Relaxed structures: ZnInGa

In ZnInGa, every Ga atom was replaced by Al, Ge or Sn. Each began in the structure of ZnInGa, and the atoms and the lattice relaxed within its symmetry.

ZnInGa (P4/nmm), relaxed in rev-vdW-DF2 (VASP) (doubtful: the k-mesh, or the interpolation on it, may be too coarse):
{"group": "P4/nmm", "origin": 2, "cell": {"a": 3.995, "c": 7.584}, "sites": [["Ga", "2a", 0.25, 0.75, 0], ["In", "2c", 0.25, 0.25, 0.3698], ["Zn", "2c", 0.25, 0.25, 0.7495]]}

ZnInGa (P4/nmm), relaxed in r2SCAN (our DFT code) (doubtful: the k-mesh, or the interpolation on it, may be too coarse):
{"group": "P4/nmm", "origin": 2, "cell": {"a": 3.984, "c": 7.379}, "sites": [["Ga", "2a", 0.25, 0.75, 0], ["In", "2c", 0.25, 0.25, 0.371], ["Zn", "2c", 0.25, 0.25, 0.7537]]}

ZnInGa (P4/nmm), relaxed in r2SCAN-L (VASP) (doubtful: the k-mesh, or the interpolation on it, may be too coarse):
{"group": "P4/nmm", "origin": 2, "cell": {"a": 3.998, "c": 7.475}, "sites": [["Ga", "2a", 0.25, 0.75, 0], ["In", "2c", 0.25, 0.25, 0.3722], ["Zn", "2c", 0.25, 0.25, 0.7538]]}

ZnInGa (P4/nmm), relaxed in HSE06 (our DFT code) (doubtful: the k-mesh, or the interpolation on it, may be too coarse):
{"group": "P4/nmm", "origin": 2, "cell": {"a": 3.974, "c": 7.679}, "sites": [["Ga", "2a", 0.25, 0.75, 0], ["In", "2c", 0.25, 0.25, 0.3739], ["Zn", "2c", 0.25, 0.25, 0.7506]]}

ZnInAl (P4/nmm), relaxed in r2SCAN (our DFT code) (doubtful: the k-mesh, or the interpolation on it, may be too coarse):
{"group": "P4/nmm", "origin": 2, "cell": {"a": 4.078, "c": 6.864}, "sites": [["Al", "2a", 0.25, 0.75, 0], ["In", "2c", 0.25, 0.25, 0.356], ["Zn", "2c", 0.25, 0.25, 0.7538]]}

ZnInAl (P4/nmm), relaxed in HSE06 (our DFT code) (doubtful: the k-mesh, or the interpolation on it, may be too coarse):
{"group": "P4/nmm", "origin": 2, "cell": {"a": 4.185, "c": 6.798}, "sites": [["Al", "2a", 0.25, 0.75, 0], ["In", "2c", 0.25, 0.25, 0.348], ["Zn", "2c", 0.25, 0.25, 0.7522]]}

ZnInGe (P4/nmm), relaxed in r2SCAN (our DFT code) (doubtful: the k-mesh, or the interpolation on it, may be too coarse):
{"group": "P4/nmm", "origin": 2, "cell": {"a": 4.108, "c": 7.243}, "sites": [["Ge", "2a", 0.25, 0.75, 0], ["In", "2c", 0.25, 0.25, 0.3703], ["Zn", "2c", 0.25, 0.25, 0.7564]]}

ZnInGe (P4/nmm), relaxed in HSE06 (our DFT code) (doubtful: the k-mesh, or the interpolation on it, may be too coarse):
{"group": "P4/nmm", "origin": 2, "cell": {"a": 4.041, "c": 7.613}, "sites": [["Ge", "2a", 0.25, 0.75, 0], ["In", "2c", 0.25, 0.25, 0.3677], ["Zn", "2c", 0.25, 0.25, 0.7482]]}

ZnInSn (P4/nmm), unstable to distortion according to a learned potential, relaxed in rev-vdW-DF2 (VASP) (doubtful: the k-mesh, or the interpolation on it, may be too coarse):
{"group": "P4/nmm", "origin": 2, "cell": {"a": 4.499, "c": 7.326}, "sites": [["In", "2c", 0.25, 0.25, 0.3581], ["Sn", "2a", 0.25, 0.75, 0], ["Zn", "2c", 0.25, 0.25, 0.7331]]}

ZnInSn (P4/nmm), unstable to distortion according to a learned potential, relaxed in r2SCAN (our DFT code) (doubtful: the k-mesh, or the interpolation on it, may be too coarse):
{"group": "P4/nmm", "origin": 2, "cell": {"a": 4.483, "c": 7.208}, "sites": [["In", "2c", 0.25, 0.25, 0.3644], ["Sn", "2a", 0.25, 0.75, 0], ["Zn", "2c", 0.25, 0.25, 0.7397]]}

ZnInSn (P4/nmm), unstable to distortion according to a learned potential, relaxed in r2SCAN-L (VASP) (doubtful: the k-mesh, or the interpolation on it, may be too coarse):
{"group": "P4/nmm", "origin": 2, "cell": {"a": 4.513, "c": 7.28}, "sites": [["In", "2c", 0.25, 0.25, 0.3638], ["Sn", "2a", 0.25, 0.75, 0], ["Zn", "2c", 0.25, 0.25, 0.7397]]}

ZnInSn (P4/nmm), unstable to distortion according to a learned potential, relaxed in HSE06 (our DFT code) (doubtful: it relaxed to a cell whose proportions differ from the given one's by over 8%):
{"group": "P4/nmm", "origin": 2, "cell": {"a": 4.292, "c": 7.91}, "sites": [["In", "2c", 0.25, 0.25, 0.3645], ["Sn", "2a", 0.25, 0.75, 0], ["Zn", "2c", 0.25, 0.25, 0.7235]]}

ZnInSn (P4/nmm), held on the lattice of ZnInGa, relaxed in PBEsol (our DFT code) (doubtful: the k-mesh, or the interpolation on it, may be too coarse):
{"group": "P4/nmm", "origin": 2, "cell": {"a": 3.949, "c": 7.387}, "sites": [["In", "2c", 0.25, 0.25, 0.3654], ["Sn", "2a", 0.25, 0.75, 0], ["Zn", "2c", 0.25, 0.25, 0.7169]]}

ZnInSn (P4/nmm), held on the lattice of ZnInGa, relaxed in r2SCAN (our DFT code) (doubtful: the k-mesh, or the interpolation on it, may be too coarse):
{"group": "P4/nmm", "origin": 2, "cell": {"a": 3.984, "c": 7.379}, "sites": [["In", "2c", 0.25, 0.25, 0.367], ["Sn", "2a", 0.25, 0.75, 0], ["Zn", "2c", 0.25, 0.25, 0.7186]]}

ZnInSn (P4/nmm), held on the lattice of ZnInGa, relaxed in HSE06 (our DFT code) (doubtful: the k-mesh, or the interpolation on it, may be too coarse):
{"group": "P4/nmm", "origin": 2, "cell": {"a": 3.973, "c": 7.683}, "sites": [["In", "2c", 0.25, 0.25, 0.3667], ["Sn", "2a", 0.25, 0.75, 0], ["Zn", "2c", 0.25, 0.25, 0.7193]]}
